Relaxed structures: HfCr2

One point defect at a time was put into HfCr2: Cr vacancy (site 1 of 2); Hf vacancy. The perfect cell has 36 atoms. Its lattice was held, and the atoms relaxed.

HfCr2 (P63/mmc), relaxed in r2SCAN:
{"group": "P6_3/mmc", "cell": {"a": 5.019, "c": 8.056}, "sites": [["Cr", "2a", 0, 0, 0], ["Cr", "6h", 0.1685, 0.3369, 0.75], ["Hf", "4f", "1/3", "2/3", 0.0604]]}

HfCr2 (P63/mmc), relaxed in PBEsol:
{"group": "P6_3/mmc", "cell": {"a": 4.988, "c": 7.99}, "sites": [["Cr", "2a", 0, 0, 0], ["Cr", "6h", 0.1684, 0.3368, 0.25], ["Hf", "4f", "1/3", "2/3", 0.5604]]}

A neutral Cr vacancy (site 1 of 2) in HfCr2 (P63/mmc), 36-atom cell, relaxed in r2SCAN:
{"group": "Amm2", "cell": {"a": 8.056, "b": 15.057, "c": 8.693}, "sites": [["Cr", "2b", 0.5, 0, 0.1701], ["Cr", "4c", 0.2499, 0, 0.0017], ["Cr", "4d", 0, 0.0796, 0.0817], ["Cr", "4d", 0, 0.0809, 0.5853], ["Cr", "4d", 0, 0.1677, 0.3284], ["Cr", "4d", 0, 0.2487, 0.0864], ["Cr", "4e", 0.5, 0.0822, 0.416], ["Cr", "4e", 0.5, 0.0843, 0.9145], ["Cr", "4e", 0.5, 0.1673, 0.6684], ["Cr", "4e", 0.5, 0.25, 0.4174], ["Cr", "8f", 0.2465, 0.1657, 0.5003], ["Hf", "4c", 0.1881, 0, 0.3343], ["Hf", "4c", 0.3136, 0, 0.6659], ["Hf", "8f", 0.1909, 0.1686, 0.833], ["Hf", "8f", 0.3105, 0.1665, 0.1662]]}

A neutral Cr vacancy (site 1 of 2) in HfCr2 (P63/mmc), 36-atom cell, relaxed in PBEsol:
{"group": "Amm2", "cell": {"a": 7.99, "b": 14.963, "c": 8.639}, "sites": [["Cr", "2a", 0, 0, 0.8295], ["Cr", "4c", 0.2507, 0, 0.9982], ["Cr", "4d", 0, 0.0822, 0.5839], ["Cr", "4d", 0, 0.0839, 0.0854], ["Cr", "4d", 0, 0.1671, 0.3312], ["Cr", "4d", 0, 0.2499, 0.0827], ["Cr", "4e", 0.5, 0.0803, 0.9198], ["Cr", "4e", 0.5, 0.0804, 0.415], ["Cr", "4e", 0.5, 0.1677, 0.6706], ["Cr", "4e", 0.5, 0.2486, 0.9138], ["Cr", "8f", 0.2529, 0.1657, 0.4997], ["Hf", "4c", 0.1869, 0, 0.3338], ["Hf", "4c", 0.312, 0, 0.666], ["Hf", "8f", 0.1896, 0.1665, 0.8338], ["Hf", "8f", 0.3095, 0.1683, 0.1669]]}

A neutral Hf vacancy in HfCr2 (P63/mmc), 36-atom cell, relaxed in r2SCAN:
{"group": "P31m", "cell": {"a": 8.693, "c": 8.056}, "sites": [["Cr", "3c", 0, 0.1618, 0.7553], ["Cr", "3c", 0, 0.3351, 0.001], ["Cr", "3c", 0, 0.3394, 0.4995], ["Cr", "3c", 0, 0.5089, 0.2508], ["Cr", "6d", 0.165, 0.3351, 0.2501], ["Cr", "6d", 0.166, 0.5031, 0.7473], ["Hf", "1a", 0, 0, 0.0741], ["Hf", "2b", "1/3", "2/3", 0.0588], ["Hf", "2b", "1/3", "2/3", 0.4393], ["Hf", "3c", 0, 0.6693, 0.9384], ["Hf", "3c", 0, 0.68, 0.5569]]}

A neutral Hf vacancy in HfCr2 (P63/mmc), 36-atom cell, relaxed in PBEsol:
{"group": "P31m", "cell": {"a": 8.639, "c": 7.99}, "sites": [["Cr", "3c", 0, 0.1621, 0.7549], ["Cr", "3c", 0, 0.3349, 0.0006], ["Cr", "3c", 0, 0.3387, 0.4996], ["Cr", "3c", 0, 0.5081, 0.2505], ["Cr", "6d", 0.1659, 0.3351, 0.2503], ["Cr", "6d", 0.1662, 0.5033, 0.7474], ["Hf", "1a", 0, 0, 0.075], ["Hf", "2b", "1/3", "2/3", 0.059], ["Hf", "2b", "1/3", "2/3", 0.4393], ["Hf", "3c", 0, 0.6693, 0.9383], ["Hf", "3c", 0, 0.6803, 0.5569]]}
